Relaxed structures: SbAs

One point defect at a time was put into SbAs: As vacancy; Sb vacancy; C interstitial. The perfect cell has 32 atoms. Its lattice was held, and the atoms relaxed.

SbAs (R3m), relaxed in LDA (CP2K):
{"group": "R3m", "cell": {"a": 4.033, "c": 10.528}, "sites": [["As", "3a", 0, 0, 0.7335], ["Sb", "3a", 0, 0, 0.2665]]}

A neutral As vacancy in SbAs (R3m), 32-atom cell, relaxed in r2SCAN (VASP):
{"group": "R3m", "cell": {"a": 16.273, "c": 11.089}, "sites": [["As", "9b", 0.0833, 0.1666, 0.3928], ["As", "9b", 0.1677, 0.0838, 0.0628], ["As", "9b", 0.1693, 0.3386, 0.0684], ["As", "18c", 0.0861, 0.4168, 0.392], ["Sb", "3a", 0, 0, 0.2673], ["Sb", "9b", 0.0016, 0.5008, 0.2701], ["Sb", "9b", 0.0845, 0.1689, 0.9396], ["Sb", "9b", 0.1598, 0.0799, 0.6095], ["Sb", "18c", 0.0842, 0.417, 0.9362]]}

A neutral As vacancy in SbAs (R3m), 32-atom cell, relaxed in PBEsol (VASP):
{"group": "R3m", "cell": {"a": 16.24, "c": 10.512}, "sites": [["As", "9b", 0.0835, 0.167, 0.3978], ["As", "9b", 0.1673, 0.0837, 0.0669], ["As", "9b", 0.1694, 0.3388, 0.0724], ["As", "18c", 0.0863, 0.4172, 0.398], ["Sb", "3a", 0, 0, 0.2631], ["Sb", "9b", 0.0014, 0.5007, 0.2656], ["Sb", "9b", 0.0848, 0.1697, 0.9336], ["Sb", "9b", 0.1549, 0.0774, 0.6078], ["Sb", "18c", 0.0836, 0.4168, 0.9305]]}

A neutral As vacancy in SbAs (R3m), 32-atom cell, relaxed in LDA (CP2K):
{"group": "R3m", "cell": {"a": 16.131, "c": 10.528}, "sites": [["As", "9b", 0.0835, 0.167, 0.3972], ["As", "9b", 0.1672, 0.0836, 0.0661], ["As", "9b", 0.1694, 0.3388, 0.0717], ["As", "18c", 0.0862, 0.4171, 0.3973], ["Sb", "3a", 0, 0, 0.264], ["Sb", "9b", 0.0013, 0.5007, 0.2663], ["Sb", "9b", 0.0847, 0.1693, 0.9341], ["Sb", "9b", 0.1564, 0.0782, 0.6075], ["Sb", "18c", 0.0837, 0.4169, 0.9316]]}

A neutral Sb vacancy in SbAs (R3m), 32-atom cell, relaxed in r2SCAN (VASP):
{"group": "R3m", "cell": {"a": 16.273, "c": 11.089}, "sites": [["As", "3a", 0, 0, 0.7313], ["As", "9b", 0.0823, 0.1646, 0.398], ["As", "9b", 0.1673, 0.3346, 0.0642], ["As", "9b", 0.1699, 0.085, 0.0595], ["As", "18c", 0.0013, 0.2487, 0.7282], ["Sb", "9b", 0.0055, 0.5027, 0.2601], ["Sb", "9b", 0.0834, 0.1668, 0.9389], ["Sb", "9b", 0.1661, 0.083, 0.6042], ["Sb", "18c", 0.0034, 0.2482, 0.2765]]}

A neutral Sb vacancy in SbAs (R3m), 32-atom cell, relaxed in PBEsol (VASP):
{"group": "R3m", "cell": {"a": 16.24, "c": 10.512}, "sites": [["As", "3a", 0, 0, 0.737], ["As", "9b", 0.0819, 0.1638, 0.4008], ["As", "9b", 0.1673, 0.3345, 0.0682], ["As", "9b", 0.1715, 0.0858, 0.0653], ["As", "18c", 0.001, 0.2489, 0.7341], ["Sb", "9b", 0.0058, 0.5029, 0.255], ["Sb", "9b", 0.0829, 0.1659, 0.9356], ["Sb", "9b", 0.1665, 0.0832, 0.6003], ["Sb", "18c", 0.0028, 0.2485, 0.2695]]}

A neutral Sb vacancy in SbAs (R3m), 32-atom cell, relaxed in LDA (CP2K):
{"group": "R3m", "cell": {"a": 16.131, "c": 10.528}, "sites": [["As", "3a", 0, 0, 0.7364], ["As", "9b", 0.0816, 0.1632, 0.4003], ["As", "9b", 0.1673, 0.3346, 0.0675], ["As", "9b", 0.1717, 0.0858, 0.0641], ["As", "18c", 0.001, 0.249, 0.7333], ["Sb", "9b", 0.0061, 0.503, 0.2559], ["Sb", "9b", 0.0831, 0.1662, 0.936], ["Sb", "9b", 0.1665, 0.0832, 0.6014], ["Sb", "18c", 0.0027, 0.2482, 0.2704]]}

A neutral C interstitial in SbAs (R3m), 32-atom cell, relaxed in r2SCAN (VASP):
33
Lattice="-8.1365 4.6976 3.6965 -8.1365 -4.6976 -3.6965 0 -9.3952 3.6965" pbc="T T T"
Sb -8.114 -6.824 -2.818
As -8.132 -11.729 -0.717
As -10.155 -8.224 -0.717
As -6.143 -8.244 -0.676
As -8.151 -4.726 -0.714
As -4.207 -4.675 -0.718
As -10.242 -1.216 -0.72
As -2.055 -1.208 -0.67
As -12.12 -4.755 -0.607
As -14.246 -1.073 -0.607
As -6.175 -1.127 -0.542
Sb -8.164 -9.411 0.706
Sb -10.083 -5.911 0.718
Sb -6.169 -5.882 0.702
Sb -12.215 -2.355 0.729
Sb -4.109 -2.354 0.752
Sb -14.036 -5.964 0.878
Sb -8.27 -2.181 0.913
Sb -10.092 0.975 0.913
C -8.937 -0.462 2.264
As -3.906 -6.953 2.794
As -12.237 -7.045 2.983
As -10.22 -3.654 2.979
As -6.142 -3.524 3.026
As -7.416 0.416 2.972
As -8.131 -7.133 3.154
Sb -10.14 -1.156 4.045
Sb -2.028 -8.179 4.321
Sb -4.029 -4.714 4.321
Sb -14.229 -8.125 4.414
Sb -5.939 -8.127 4.377
Sb -12.247 -4.75 4.398
Sb -8.161 -4.731 4.448

A neutral C interstitial in SbAs (R3m), 32-atom cell, relaxed in PBEsol (VASP):
33
Lattice="-8.1201 4.6881 3.5042 -8.1201 -4.6881 -3.5042 0 -9.3763 3.5042" pbc="T T T"
Sb -8.099 -6.778 -2.627
As -8.118 -11.691 -0.771
As -10.124 -8.217 -0.771
As -10.223 -1.214 -0.787
As -6.112 -8.217 -0.698
As -12.092 -4.729 -0.672
As -8.129 -4.661 -0.682
As -4.194 -4.673 -0.716
As -2.057 -1.212 -0.711
As -14.202 -1.075 -0.672
As -6.165 -1.137 -0.602
Sb -8.137 -9.386 0.703
Sb -10.078 -5.903 0.718
Sb -12.189 -2.349 0.715
Sb -6.148 -5.877 0.75
Sb -4.112 -2.348 0.754
Sb -13.98 -5.969 0.877
Sb -8.26 -2.188 0.894
Sb -10.085 0.973 0.894
C -8.936 -0.471 2.206
As -3.912 -6.947 2.641
As -12.161 -7.053 2.822
As -10.204 -3.64 2.788
As -6.138 -3.519 2.794
As -8.127 -7.114 2.903
As -7.403 0.414 2.886
Sb -10.147 -1.17 3.969
Sb -2.001 -8.181 4.164
Sb -14.211 -8.121 4.222
Sb -5.941 -8.118 4.173
Sb -4.025 -4.675 4.164
Sb -12.224 -4.73 4.254
Sb -8.15 -4.731 4.258

A neutral C interstitial in SbAs (R3m), 32-atom cell, relaxed in LDA (CP2K):
33
Lattice="-8.0656 4.6567 3.5093 -8.0656 -4.6567 -3.5093 0 -9.3134 3.5093" pbc="T T T"
Sb -8.044 -6.743 -2.64
As -8.063 -11.614 -0.757
As -10.057 -8.16 -0.757
As -10.154 -1.206 -0.77
As -6.074 -8.163 -0.689
As -12.011 -4.702 -0.66
As -8.074 -4.641 -0.683
As -4.166 -4.639 -0.71
As -2.04 -1.203 -0.703
As -14.11 -1.066 -0.66
As -6.124 -1.127 -0.587
Sb -8.085 -9.324 0.698
Sb -10.009 -5.862 0.712
Sb -6.108 -5.834 0.738
Sb -12.11 -2.335 0.71
Sb -4.083 -2.332 0.747
Sb -13.895 -5.923 0.87
Sb -8.205 -2.171 0.893
Sb -10.016 0.965 0.893
C -8.868 -0.463 2.206
As -3.883 -6.899 2.646
As -12.089 -7 2.827
As -10.134 -3.617 2.799
As -6.095 -3.494 2.806
As -8.071 -7.068 2.922
As -7.352 0.412 2.876
Sb -10.074 -1.16 3.959
Sb -14.114 -8.066 4.221
Sb -5.899 -8.063 4.177
Sb -1.992 -8.124 4.16
Sb -12.139 -4.7 4.248
Sb -3.999 -4.649 4.16
Sb -8.094 -4.699 4.256
